Relaxed structures: HfZrMo2C4

Films of HfZrMo2C4 with (010) faces were cut to different thicknesses. Each has the bulk's composition, and bare surfaces. Indices refer to the conventional cell of the ordered crystal (C2/m). On the hexagonal axes of the simpler crystal in which Zr and Hf aren't told apart, (010) is of the type {11-20}. The in-plane lattice was held at the bulk's, and all atoms relaxed.

The (010) surface of HfZrMo2C4 (C2/m), 4.7 Å film, relaxed in PBEsol (Quantum ESPRESSO):
24
Lattice="5.4635 0 0 -1.8207 10.3482 0 0 0 16.1536" pbc="T T F"
C 1.866 1.44 6.508
C -0.134 3.766 6.478
Zr 1.821 5.174 6.526
C 3.777 6.582 6.478
C 1.776 8.908 6.508
Hf 0 0 6.557
Mo 3.677 2.604 6.766
Mo -0.034 7.744 6.766
Zr 2.732 0 8.077
C 4.617 1.317 8.077
Mo 0.984 2.539 8.077
C 2.704 3.874 8.077
Hf -0.91 5.174 8.077
C 0.939 6.475 8.077
Mo 2.659 7.809 8.077
C -0.974 9.031 8.077
Mo 3.677 2.604 9.387
Mo -0.034 7.744 9.387
Hf 0 0 9.597
C 1.866 1.44 9.645
Zr 1.821 5.174 9.628
C 1.776 8.908 9.645
C -0.134 3.766 9.676
C 3.777 6.582 9.676

The (010) surface of HfZrMo2C4 (C2/m), 6.3 Å film, relaxed in PBEsol (Quantum ESPRESSO):
32
Lattice="5.4635 0 0 -1.8207 10.3482 0 0 0 17.7303" pbc="T T F"
C 1.914 1.444 6.5
C -0.129 3.728 6.505
Zr 1.821 5.174 6.527
C 3.772 6.62 6.505
C 1.729 8.905 6.5
Hf 0 0 6.551
Mo 3.656 2.581 6.841
Mo -0.013 7.767 6.841
Zr 2.732 0 8.03
C 4.609 1.312 8.046
Mo 0.925 2.579 7.957
C 2.698 3.858 8.039
Hf -0.91 5.174 8.03
C 0.944 6.49 8.039
Mo 2.718 7.769 7.957
C -0.966 9.036 8.046
Hf 0 0 9.701
C 1.855 1.316 9.691
C -0.056 3.862 9.685
Zr 1.821 5.174 9.7
C 3.698 6.486 9.685
C 1.788 9.032 9.691
Mo 3.628 2.595 9.774
Mo 0.015 7.753 9.774
Mo 0.898 2.593 10.889
Mo 2.745 7.755 10.889
Zr 2.732 0 11.203
C 4.682 1.446 11.225
C 2.639 3.731 11.23
Hf -0.91 5.174 11.179
C 1.003 6.618 11.23
C -1.039 8.902 11.225

The (010) surface of HfZrMo2C4 (C2/m), 7.9 Å film, relaxed in PBEsol (Quantum ESPRESSO):
40
Lattice="5.4635 0 0 -1.8207 10.3482 0 0 0 19.3071" pbc="T T F"
C 1.903 1.446 6.491
C -0.142 3.744 6.466
Zr 1.821 5.174 6.524
C 3.784 6.605 6.466
C 1.74 8.902 6.491
Hf 0 0 6.565
Mo 3.684 2.595 6.816
Mo -0.041 7.753 6.816
Mo 0.95 2.569 7.932
Mo 2.693 7.78 7.932
Zr 2.732 0 8.029
C 2.723 3.848 8.045
Hf -0.91 5.174 8.049
C 0.92 6.5 8.045
C 4.595 1.334 8.062
C -0.952 9.015 8.062
Hf 0 0 9.654
C 1.809 1.384 9.654
Mo 3.614 2.599 9.654
C -0.016 3.813 9.654
Zr 1.821 5.174 9.654
C 3.659 6.535 9.654
Mo 0.029 7.749 9.654
C 1.834 8.965 9.654
C 4.595 1.334 11.245
C -0.952 9.015 11.245
Zr 2.732 0 11.278
C 2.723 3.848 11.262
Hf -0.91 5.174 11.258
C 0.92 6.5 11.262
Mo 0.95 2.569 11.375
Mo 2.693 7.78 11.375
Mo 3.684 2.595 12.491
Mo -0.041 7.753 12.491
Hf 0 0 12.742
C 1.903 1.446 12.816
C -0.142 3.744 12.841
Zr 1.821 5.174 12.783
C 3.784 6.605 12.841
C 1.74 8.902 12.816
